Relaxed structures: Ga2AlN3

One point defect at a time was put into Ga2AlN3: Ga vacancy (site 2 of 2); Al interstitial. The perfect cell has 36 atoms. Its lattice was held, and the atoms relaxed.

A neutral Ga vacancy (site 2 of 2) in Ga2AlN3 (P31m), 36-atom cell, spin-polarized, relaxed in r2SCAN:
{"group": "R3m", "cell": {"a": 9.468, "c": 15.372}, "sites": [["Al", "18c", 0.0004, 0.3309, 0], ["Ga", "3a", 0, 0, 0.6646], ["Ga", "3a", 0, 0, 0.9994], ["Ga", "9b", 0.1053, 0.5527, 0.1654], ["Ga", "9b", 0.11, 0.555, 0.4994], ["Ga", "9b", 0.111, 0.5555, 0.8338], ["N", "3a", 0, 0, 0.1268], ["N", "3a", 0, 0, 0.4735], ["N", "3a", 0, 0, 0.7923], ["N", "9b", 0.0826, 0.5413, 0.9569], ["N", "9b", 0.1042, 0.5521, 0.2935], ["N", "9b", 0.107, 0.5535, 0.6268], ["N", "18c", 0.0014, 0.334, 0.7888]]}

A neutral Ga vacancy (site 2 of 2) in Ga2AlN3 (P31m), 36-atom cell, spin-polarized, relaxed in PBEsol:
{"group": "R3m", "cell": {"a": 9.473, "c": 15.383}, "sites": [["Al", "18c", 0.0008, 0.3313, 0.9999], ["Ga", "3a", 0, 0, 0.6644], ["Ga", "3a", 0, 0, 0.9996], ["Ga", "9b", 0.1064, 0.5532, 0.1652], ["Ga", "9b", 0.1103, 0.5551, 0.4994], ["Ga", "9b", 0.1108, 0.5554, 0.8342], ["N", "3a", 0, 0, 0.1269], ["N", "3a", 0, 0, 0.4733], ["N", "3a", 0, 0, 0.792], ["N", "9b", 0.0827, 0.5414, 0.9569], ["N", "9b", 0.1047, 0.5524, 0.2934], ["N", "9b", 0.1076, 0.5538, 0.6267], ["N", "18c", 0.0014, 0.334, 0.789]]}

A neutral Al interstitial in Ga2AlN3 (P31m), 36-atom cell, relaxed in r2SCAN:
37
Lattice="-2.7331 4.7339 5.1241 -2.7331 -4.7339 5.1241 5.4663 0 5.1241" pbc="T T T"
N -0.077 0 1.892
N -1.802 -3.123 4.544
N 0.913 -1.61 4.512
N 3.584 0 4.466
N 0.913 1.61 4.512
N -1.802 3.123 4.544
N -1.963 0 5.093
Ga -0.02 0 5.128
Al -2.652 -1.73 5.397
Al -2.652 1.73 5.397
N 2.718 -1.799 6.725
N 2.718 1.799 6.725
N -0.075 -3.192 6.967
N -0.075 3.192 6.967
N 0.051 0 7.086
N -2.755 -1.63 7.206
N -2.755 1.63 7.206
Ga 3.483 0 7.265
Ga 0.948 -1.667 7.457
Ga 0.948 1.667 7.457
Ga -1.866 -3.221 7.722
Ga -1.804 0 7.655
Ga -1.866 3.221 7.722
Al 2.076 0 9.028
N 1.086 -1.533 9.556
N -1.858 0 9.638
N 1.086 1.533 9.556
Al 0.022 -3.084 10.049
Al 0.022 3.084 10.049
Al -2.737 -1.561 10.197
Al -2.737 1.561 10.197
Ga -0.097 0 10.357
N -0.001 0 12.261
Ga 0.878 -1.607 12.848
Ga -1.857 0 12.77
Ga 0.878 1.607 12.848
Ga -0.01 0 15.325

A neutral Al interstitial in Ga2AlN3 (P31m), 36-atom cell, relaxed in PBEsol:
37
Lattice="-2.7347 4.7366 5.1277 -2.7347 -4.7366 5.1277 5.4693 0 5.1277" pbc="T T T"
N -0.068 0 1.888
N -1.805 -3.127 4.543
N 0.911 -1.605 4.517
N 3.591 0 4.467
N 0.911 1.605 4.517
N -1.805 3.127 4.543
N -1.962 0 5.105
Ga -0.021 0 5.134
Al -2.658 -1.735 5.406
Al -2.658 1.735 5.406
N 2.715 -1.796 6.734
N 2.715 1.796 6.734
N -0.079 -3.197 6.971
N -0.079 3.197 6.971
N 0.053 0 7.095
N -2.759 -1.63 7.221
N -2.759 1.63 7.221
Ga 3.5 0 7.261
Ga 0.942 -1.672 7.465
Ga 0.942 1.672 7.465
Ga -1.867 -3.224 7.73
Ga -1.804 0 7.658
Ga -1.867 3.224 7.73
Al 2.086 0 9.018
N 1.085 -1.533 9.563
N -1.851 0 9.64
N 1.085 1.533 9.563
Al 0.022 -3.085 10.053
Al 0.022 3.085 10.053
Al -2.736 -1.562 10.2
Al -2.736 1.562 10.2
Ga -0.091 0 10.362
N 0 0 12.267
Ga -1.857 0 12.777
Ga 0.874 -1.609 12.86
Ga 0.874 1.609 12.86
Ga -0.008 0 15.333
